Relaxed structures: Al5N3PAs

Biaxial strain was applied to Al5N3PAs in the (010) plane. Positive strain is tensile. Indices refer to the conventional cell of the ordered crystal (Imm2). On the tetragonal axes of the simpler crystal in which P and As aren't told apart, (010) is of the type {100}. The atoms and the rest of the lattice relaxed, so that the only stress is the imposed one.

Al5N3PAs (Imm2), -1% biaxial strain in the (010) plane, relaxed in r2SCAN (VASP):
{"group": "Imm2", "cell": {"a": 3.436, "b": 3.493, "c": 23.1}, "sites": [["Al", "2a", 0, 0, 0.2307], ["Al", "2a", 0, 0, 0.3874], ["Al", "2a", 0, 0, 0.6028], ["Al", "2a", 0, 0, 0.8106], ["Al", "2a", 0, 0, 0.9672], ["As", "2b", 0, 0.5, 0.5359], ["N", "2b", 0, 0.5, 0.3495], ["N", "2b", 0, 0.5, 0.7725], ["N", "2b", 0, 0.5, 0.9263], ["P", "2b", 0, 0.5, 0.1672]]}

Al5N3PAs (Imm2), -1% biaxial strain in the (010) plane, relaxed in PBEsol (VASP):
{"group": "Imm2", "cell": {"a": 3.445, "b": 3.51, "c": 22.991}, "sites": [["Al", "2a", 0, 0, 0.2318], ["Al", "2a", 0, 0, 0.3869], ["Al", "2a", 0, 0, 0.6031], ["Al", "2a", 0, 0, 0.8107], ["Al", "2a", 0, 0, 0.9657], ["As", "2b", 0, 0.5, 0.5355], ["N", "2b", 0, 0.5, 0.3496], ["N", "2b", 0, 0.5, 0.7733], ["N", "2b", 0, 0.5, 0.9256], ["P", "2b", 0, 0.5, 0.1679]]}

Al5N3PAs (Imm2), -0.5% biaxial strain in the (010) plane, relaxed in r2SCAN (VASP):
{"group": "Imm2", "cell": {"a": 3.454, "b": 3.481, "c": 23.217}, "sites": [["Al", "2a", 0, 0, 0.2306], ["Al", "2a", 0, 0, 0.3876], ["Al", "2a", 0, 0, 0.603], ["Al", "2a", 0, 0, 0.8106], ["Al", "2a", 0, 0, 0.9676], ["As", "2b", 0, 0.5, 0.5358], ["N", "2b", 0, 0.5, 0.3493], ["N", "2b", 0, 0.5, 0.7722], ["N", "2b", 0, 0.5, 0.9264], ["P", "2b", 0, 0.5, 0.1669]]}

Al5N3PAs (Imm2), -0.5% biaxial strain in the (010) plane, relaxed in PBEsol (VASP):
{"group": "Imm2", "cell": {"a": 3.462, "b": 3.496, "c": 23.107}, "sites": [["Al", "2a", 0, 0, 0.2317], ["Al", "2a", 0, 0, 0.3871], ["Al", "2a", 0, 0, 0.6032], ["Al", "2a", 0, 0, 0.8108], ["Al", "2a", 0, 0, 0.9662], ["As", "2b", 0, 0.5, 0.5355], ["N", "2b", 0, 0.5, 0.3494], ["N", "2b", 0, 0.5, 0.773], ["N", "2b", 0, 0.5, 0.9256], ["P", "2b", 0, 0.5, 0.1676]]}

Al5N3PAs (Imm2), +0.5% biaxial strain in the (010) plane, relaxed in r2SCAN (VASP):
{"group": "Imm2", "cell": {"a": 3.458, "b": 3.488, "c": 23.45}, "sites": [["Al", "2a", 0, 0, 0.0317], ["Al", "2a", 0, 0, 0.1894], ["Al", "2a", 0, 0, 0.3967], ["Al", "2a", 0, 0, 0.6121], ["Al", "2a", 0, 0, 0.7695], ["As", "2b", 0, 0.5, 0.9643], ["N", "2b", 0, 0.5, 0.1509], ["N", "2b", 0, 0.5, 0.5735], ["N", "2b", 0, 0.5, 0.7283], ["P", "2b", 0, 0.5, 0.3336]]}

Al5N3PAs (Imm2), +0.5% biaxial strain in the (010) plane, relaxed in PBEsol (VASP):
{"group": "Imm2", "cell": {"a": 3.467, "b": 3.497, "c": 23.339}, "sites": [["Al", "2a", 0, 0, 0.033], ["Al", "2a", 0, 0, 0.1891], ["Al", "2a", 0, 0, 0.3963], ["Al", "2a", 0, 0, 0.6125], ["Al", "2a", 0, 0, 0.7684], ["As", "2b", 0, 0.5, 0.9648], ["N", "2b", 0, 0.5, 0.151], ["N", "2b", 0, 0.5, 0.5744], ["N", "2b", 0, 0.5, 0.7276], ["P", "2b", 0, 0.5, 0.3329]]}

Al5N3PAs (Imm2), +1% biaxial strain in the (010) plane, relaxed in r2SCAN (VASP):
{"group": "Imm2", "cell": {"a": 3.447, "b": 3.506, "c": 23.567}, "sites": [["Al", "2a", 0, 0, 0.0314], ["Al", "2a", 0, 0, 0.1894], ["Al", "2a", 0, 0, 0.3965], ["Al", "2a", 0, 0, 0.612], ["Al", "2a", 0, 0, 0.7696], ["As", "2b", 0, 0.5, 0.9644], ["N", "2b", 0, 0.5, 0.151], ["N", "2b", 0, 0.5, 0.5735], ["N", "2b", 0, 0.5, 0.7285], ["P", "2b", 0, 0.5, 0.3338]]}

Al5N3PAs (Imm2), +1% biaxial strain in the (010) plane, relaxed in PBEsol (VASP):
{"group": "Imm2", "cell": {"a": 3.452, "b": 3.514, "c": 23.455}, "sites": [["Al", "2a", 0, 0, 0.0327], ["Al", "2a", 0, 0, 0.1891], ["Al", "2a", 0, 0, 0.396], ["Al", "2a", 0, 0, 0.6124], ["Al", "2a", 0, 0, 0.7683], ["As", "2b", 0, 0.5, 0.9649], ["N", "2b", 0, 0.5, 0.1512], ["N", "2b", 0, 0.5, 0.5743], ["N", "2b", 0, 0.5, 0.7279], ["P", "2b", 0, 0.5, 0.3332]]}

Al5N3PAs (Imm2), +1% biaxial strain in the (010) plane, other dimensions held, relaxed in r2SCAN (VASP):
{"group": "Imm2", "cell": {"a": 3.469, "b": 3.506, "c": 23.567}, "sites": [["Al", "2a", 0, 0, 0.0316], ["Al", "2a", 0, 0, 0.1894], ["Al", "2a", 0, 0, 0.3966], ["Al", "2a", 0, 0, 0.6121], ["Al", "2a", 0, 0, 0.7696], ["As", "2b", 0, 0.5, 0.9643], ["N", "2b", 0, 0.5, 0.1509], ["N", "2b", 0, 0.5, 0.5735], ["N", "2b", 0, 0.5, 0.7284], ["P", "2b", 0, 0.5, 0.3337]]}

Al5N3PAs (Imm2), +1% biaxial strain in the (010) plane, other dimensions held, relaxed in PBEsol (VASP):
{"group": "Imm2", "cell": {"a": 3.482, "b": 3.514, "c": 23.455}, "sites": [["Al", "2a", 0, 0, 0.0329], ["Al", "2a", 0, 0, 0.1891], ["Al", "2a", 0, 0, 0.3963], ["Al", "2a", 0, 0, 0.6125], ["Al", "2a", 0, 0, 0.7685], ["As", "2b", 0, 0.5, 0.9647], ["N", "2b", 0, 0.5, 0.151], ["N", "2b", 0, 0.5, 0.5743], ["N", "2b", 0, 0.5, 0.7277], ["P", "2b", 0, 0.5, 0.333]]}
